Relaxed structures: TiVWGe6

A uniaxial stress strained TiVWGe6 along [010]. Positive strain is tensile. Indices refer to the conventional cell of the ordered crystal (P2). The atoms and the rest of the lattice relaxed, so that the only stress is the imposed one.

TiVWGe6 (P2), -2.4% uniaxial strain along [010], relaxed in PBE (GPAW):
{"group": "P2", "cell": {"a": 4.906, "b": 6.539, "c": 4.918, "beta": 119.82}, "sites": [["Ge", "2e", 0.1669, 0.337, 0.843], ["Ge", "2e", 0.1669, 0.6664, 0.3333], ["Ge", "2e", 0.3364, 0.9964, 0.1641], ["Ti", "1d", 0.5, 0.3313, 0.5], ["V", "1c", 0.5, 0.6658, 0], ["W", "1b", 0, 0.0033, 0.5]]}

TiVWGe6 (P2), -1.2% uniaxial strain along [010], relaxed in PBE (GPAW):
{"group": "P2", "cell": {"a": 4.893, "b": 6.62, "c": 4.904, "beta": 119.83}, "sites": [["Ge", "2e", 0.1665, 0.6666, 0.3328], ["Ge", "2e", 0.1665, 0.3367, 0.8426], ["Ge", "2e", 0.3362, 0.9965, 0.1643], ["Ti", "1d", 0.5, 0.3315, 0.5], ["V", "1c", 0.5, 0.6658, 0], ["W", "1b", 0, 0.0032, 0.5]]}

TiVWGe6 (P2), +1.2% uniaxial strain along [010], relaxed in PBE (GPAW):
{"group": "P2", "cell": {"a": 4.871, "b": 6.781, "c": 4.881, "beta": 119.85}, "sites": [["Ge", "2e", 0.1658, 0.336, 0.8418], ["Ge", "2e", 0.1659, 0.6671, 0.3321], ["Ge", "2e", 0.336, 0.9966, 0.1648], ["Ti", "1d", 0.5, 0.3319, 0.5], ["V", "1c", 0.5, 0.6658, 0], ["W", "1b", 0, 0.0029, 0.5]]}

TiVWGe6 (P2), +2.4% uniaxial strain along [010], relaxed in PBE (GPAW):
{"group": "P2", "cell": {"a": 4.861, "b": 6.861, "c": 4.871, "beta": 119.86}, "sites": [["Ge", "2e", 0.1656, 0.3356, 0.8414], ["Ge", "2e", 0.1658, 0.6674, 0.3318], ["Ge", "2e", 0.336, 0.9966, 0.165], ["Ti", "1d", 0.5, 0.332, 0.5], ["V", "1c", 0.5, 0.6659, 0], ["W", "1b", 0, 0.0028, 0.5]]}

TiVWGe6 (P2), +2.4% uniaxial strain along [010], other dimensions held, relaxed in PBE (GPAW):
{"group": "P2", "cell": {"a": 4.881, "b": 6.861, "c": 4.892, "beta": 119.84}, "sites": [["Ge", "2e", 0.1656, 0.3355, 0.8415], ["Ge", "2e", 0.1657, 0.6675, 0.332], ["Ge", "2e", 0.3362, 0.9966, 0.165], ["Ti", "1d", 0.5, 0.332, 0.5], ["V", "1c", 0.5, 0.6658, 0], ["W", "1b", 0, 0.0029, 0.5]]}
